Relaxed structures: CoAu2Ni2

Superlattices of CoAu2Ni2 and CoCu2Ni2 were built with (100) interfaces. Each has n planes of Au and then n of Cu, and n was varied. Each stands free: its atoms and lattice relaxed, so the two kinds of layer share one in-plane lattice. The two pure crystals are given unstrained, in the same structure.

CoAu2Ni2 (I4mm), spin-polarized, relaxed in r2SCAN:
{"group": "I4mm", "cell": {"a": 2.748, "c": 17.807}, "sites": [["Au", "2a", 0, 0, 0.2036], ["Au", "2a", 0, 0, 0.9971], ["Co", "2a", 0, 0, 0.3889], ["Ni", "2a", 0, 0, 0.6006], ["Ni", "2a", 0, 0, 0.8098]]}

CoCuAuNi2 (P4mm), 1 + 1 superlattice, spin-polarized, relaxed in r2SCAN:
{"group": "P4mm", "cell": {"a": 2.7, "c": 16.777}, "sites": [["Au", "1b", 0.5, 0.5, 0.2875], ["Au", "1b", 0.5, 0.5, 0.512], ["Co", "1a", 0, 0, 0.6295], ["Co", "1b", 0.5, 0.5, 0.0855], ["Cu", "1a", 0, 0, 0.8091], ["Cu", "1a", 0, 0, 0.9899], ["Ni", "1a", 0, 0, 0.172], ["Ni", "1a", 0, 0, 0.3996], ["Ni", "1b", 0.5, 0.5, 0.7157], ["Ni", "1b", 0.5, 0.5, 0.8991]]}

CoCuAuNi2 (Pmn21), 2 + 2 superlattice, spin-polarized, relaxed in r2SCAN (doubtful):
{"group": "Pmn2_1", "cell": {"a": 2.637, "b": 5.186, "c": 17.989}, "sites": [["Au", "2a", 0, 0.3752, 0.0001], ["Au", "2a", 0, 0.3758, 0.1997], ["Co", "2a", 0, 0.3632, 0.3935], ["Co", "2a", 0, 0.8823, 0.3921], ["Cu", "2a", 0, 0.8745, 0.204], ["Cu", "2a", 0, 0.8755, 0.9976], ["Ni", "2a", 0, 0.3496, 0.6005], ["Ni", "2a", 0, 0.372, 0.807], ["Ni", "2a", 0, 0.88, 0.8048], ["Ni", "2a", 0, 0.8996, 0.6007]]}

CoCu2Ni2 (I4mm), spin-polarized, relaxed in r2SCAN:
{"group": "I4mm", "cell": {"a": 2.476, "c": 17.784}, "sites": [["Co", "2a", 0, 0, 0.3968], ["Cu", "2a", 0, 0, 0.0012], ["Cu", "2a", 0, 0, 0.1997], ["Ni", "2a", 0, 0, 0.6006], ["Ni", "2a", 0, 0, 0.8016]]}
